Relaxed structures: WPt5Zn4

Films of WPt5Zn4 with (101) faces were cut to different thicknesses. Each has the bulk's composition, and bare surfaces. Indices refer to the conventional cell of the ordered crystal (P4/mmm). On the tetragonal axes of the simpler crystal in which Zn and W aren't told apart, (101) is of the type {501}. The in-plane lattice was held at the bulk's, and all atoms relaxed.

WPt5Zn4 (P4/mmm), relaxed in PBEsol:
{"group": "P4/mmm", "cell": {"a": 2.793, "c": 18.222}, "sites": [["Pt", "1d", 0.5, 0.5, 0.5], ["Pt", "2h", 0.5, 0.5, 0.1046], ["Pt", "2h", 0.5, 0.5, 0.305], ["W", "1a", 0, 0, 0], ["Zn", "2g", 0, 0, 0.2076], ["Zn", "2g", 0, 0, 0.4024]]}

The (101) surface of WPt5Zn4 (P4/mmm), 5.5 Å film, relaxed in PBEsol:
20
Lattice="18.4348 0 0 0 2.7933 0 0 0 17.9834" pbc="T T F"
Zn 15.384 0 5.701
Pt 13.31 1.397 6.122
Zn 11.325 0 6.961
Pt 16.709 1.397 7.438
Pt 2.573 1.397 7.831
Pt 9.385 1.397 7.842
Zn 7.195 0 7.966
Zn 14.004 0 8.126
W 0.39 0 8.205
Pt 5.164 1.397 8.711
Pt 12.001 1.397 9.273
W 16.775 0 9.778
Zn 3.161 0 9.857
Zn 9.97 0 10.017
Pt 7.779 1.397 10.141
Pt 14.592 1.397 10.153
Pt 0.456 1.397 10.546
Zn 5.84 0 11.022
Pt 3.855 1.397 11.861
Zn 1.781 0 12.282

The (101) surface of WPt5Zn4 (P4/mmm), 5.5 Å film, relaxed in r2SCAN:
20
Lattice="18.48 0 0 0 2.8086 0 0 0 17.9834" pbc="T T F"
Zn 15.393 0 5.749
Pt 13.295 1.404 6.047
Zn 11.297 0 6.851
Pt 16.848 1.404 7.37
Zn 7.271 0 7.912
Pt 2.605 1.404 7.902
Pt 9.438 1.404 7.85
Zn 13.811 0 8.103
W 0.428 0 8.278
Pt 5.236 1.404 8.584
Pt 11.971 1.404 9.399
W 16.779 0 9.705
Zn 3.396 0 9.88
Zn 9.936 0 10.072
Pt 7.769 1.404 10.133
Pt 14.602 1.404 10.081
Pt 0.359 1.404 10.614
Zn 5.91 0 11.132
Pt 3.911 1.404 11.936
Zn 1.814 0 12.234

The (101) surface of WPt5Zn4 (P4/mmm), 8.3 Å film, relaxed in PBEsol:
30
Lattice="18.4348 0 0 0 2.7933 0 0 0 20.7445" pbc="T T F"
Zn 10.893 0 6.344
Pt 2.583 1.397 6.992
Pt 8.865 1.397 7.026
Pt 5.313 1.397 7.223
Pt 12.857 1.397 7.151
Zn 14.981 0 7.4
Pt 17.045 1.397 8.097
W 0.835 0 8.269
Zn 7.137 0 8.395
Zn 3.748 0 8.828
Zn 10.012 0 8.839
Zn 12.983 0 9.305
Pt 5.553 1.397 10.113
Pt 15.158 1.397 10.306
W 17.588 0 10.372
Pt 1.584 1.397 10.438
Pt 8.371 1.397 10.372
Pt 11.189 1.397 10.631
Zn 3.758 0 11.44
Zn 6.729 0 11.906
Zn 12.993 0 11.916
Zn 9.604 0 12.349
W 15.907 0 12.476
Pt 18.131 1.397 12.648
Zn 1.761 0 13.344
Pt 11.429 1.397 13.522
Pt 3.884 1.397 13.593
Pt 7.877 1.397 13.719
Pt 14.158 1.397 13.753
Zn 5.849 0 14.401

The (101) surface of WPt5Zn4 (P4/mmm), 11.0 Å film, relaxed in PBEsol:
40
Lattice="18.4348 0 0 0 2.7933 0 0 0 23.5057" pbc="T T F"
Pt 1.678 1.397 6.388
Zn 10.711 0 6.58
Zn 14.4 0 7.223
Pt 5.23 1.397 7.177
Pt 8.835 1.397 7.614
W 18.423 0 7.79
Zn 3.235 0 7.974
Pt 12.37 1.397 8.011
Pt 16.255 1.397 8.447
Zn 6.852 0 8.599
Zn 10.32 0 9.221
Pt 1.456 1.397 9.535
Zn 13.873 0 9.746
Pt 4.771 1.397 9.845
W 17.691 0 10.35
Pt 8.334 1.397 10.375
Pt 11.818 1.397 10.826
Zn 2.953 0 11.132
Pt 15.551 1.397 11.267
Zn 6.386 0 11.45
Zn 9.932 0 12.056
Pt 0.767 1.397 12.239
Zn 13.365 0 12.374
Pt 4.5 1.397 12.68
Pt 7.985 1.397 13.131
W 17.062 0 13.156
Pt 11.547 1.397 13.661
Zn 2.446 0 13.76
Pt 14.862 1.397 13.971
Zn 5.998 0 14.285
Zn 9.466 0 14.906
Pt 0.063 1.397 15.058
Zn 13.083 0 15.532
Pt 3.948 1.397 15.495
W 16.33 0 15.716
Pt 7.483 1.397 15.891
Zn 1.918 0 16.283
Pt 11.089 1.397 16.329
Zn 5.607 0 16.926
Pt 14.64 1.397 17.118

The (101) surface of WPt5Zn4 (P4/mmm), 11.0 Å film, relaxed in r2SCAN:
40
Lattice="18.48 0 0 0 2.8086 0 0 0 23.5057" pbc="T T F"
Pt 1.621 1.404 6.285
Zn 10.762 0 6.556
Zn 14.454 0 7.2
Pt 5.224 1.404 7.164
Pt 8.888 1.404 7.592
W 0.014 0 7.781
Zn 3.196 0 7.89
Pt 12.423 1.404 7.983
Pt 16.318 1.404 8.405
Zn 6.884 0 8.559
Zn 10.351 0 9.213
Pt 1.486 1.404 9.537
Zn 13.901 0 9.738
Pt 4.779 1.404 9.827
W 17.748 0 10.339
Pt 8.343 1.404 10.364
Pt 11.841 1.404 10.822
Zn 2.973 0 11.135
Pt 15.592 1.404 11.248
Zn 6.4 0 11.443
Zn 9.959 0 12.063
Pt 0.766 1.404 12.258
Zn 13.385 0 12.371
Pt 4.517 1.404 12.684
Pt 8.015 1.404 13.141
W 17.091 0 13.166
Pt 11.58 1.404 13.679
Zn 2.457 0 13.768
Pt 14.872 1.404 13.969
Zn 6.008 0 14.293
Zn 9.475 0 14.947
Pt 0.04 1.404 15.101
Pt 3.935 1.404 15.523
Zn 13.162 0 15.616
W 16.345 0 15.725
Pt 7.47 1.404 15.914
Zn 1.905 0 16.306
Pt 11.134 1.404 16.342
Zn 5.596 0 16.95
Pt 14.737 1.404 17.22
